Computed properties of Au2CuSn4 (C2/m)

The starting structure is a calculated one from the Alexandria database (agm003463082).

r2SCAN: meta-GGA DFT (our DFT code), gave the structure
PBEsol: plane-wave DFT (our DFT code), relaxed for itself
PET-OMAD-S: machine-learned potential, relaxed for itself

Computing times, on virtual CPUs of a shared AMD EPYC server
Method | k-points | One run
r2SCAN (our DFT code) | 9×9×9 | 2 min on 2 CPUs
r2SCAN (VASP) | 9×9×9 | not given
PBEsol (our DFT code) | 9×9×9 | 2.4 min on 1 CPU
r2SCAN+D3(BJ)-ATM (our DFT code) | 9×9×9 | 75 s on 2 CPUs
HSE06 (our DFT code) | 9×9×9 | 97 s on 16 CPUs
HSE12 (our DFT code) | 9×9×9 | 92 s on 16 CPUs
PET-OMAD-S | n/a | under 1 s on 1 CPU
One run is the wall time to compute the 7-atom cell from scratch, at fixed geometry with those k-points, plus any analysis of its bands, orbitals and charges, which differs between methods.

The density of states is a broadened average over interpolated bands, and can be 20% or more from the value at the Fermi level itself.

Property | Method and value
Formation energy (eV/atom) | r2SCAN gives −0.073, PBEsol gives −0.155, PET-OMAD-S gives −0.133
Volume per atom (Å³) | r2SCAN gives 22.50, PBEsol gives 22.05, PET-OMAD-S gives 22.05
Bulk modulus (GPa) | PBEsol gives 78, PET-OMAD-S gives 72
Density of states at E_F (states/eV per atom) | r2SCAN gives 0.32, PBEsol gives 0.33
Shear modulus (GPa) | PBEsol gives 27, PET-OMAD-S gives 16
Debye temperature from elasticity (K) | PBEsol gives 195, PET-OMAD-S gives 151
Highest phonon at Γ (cm⁻¹) | PBEsol gives 198, PET-OMAD-S gives 194

It has no band gap in r2SCAN. It has none in HSE06 or HSE12 either.

At 0 K, PBEsol finds no imaginary vibration at the zone centre.

Monoclinic, C2/m (No. 12), with a = 12.768 Å, b = 4.189 Å, c = 7.064 Å, β = 123.5°
Cu 2a (0, 0, 0)
Sn 4i (0.1076, 0, 0.457), 4i (0.3869, 0, 0.060)
Au 4i (0.2516, 0, 0.260)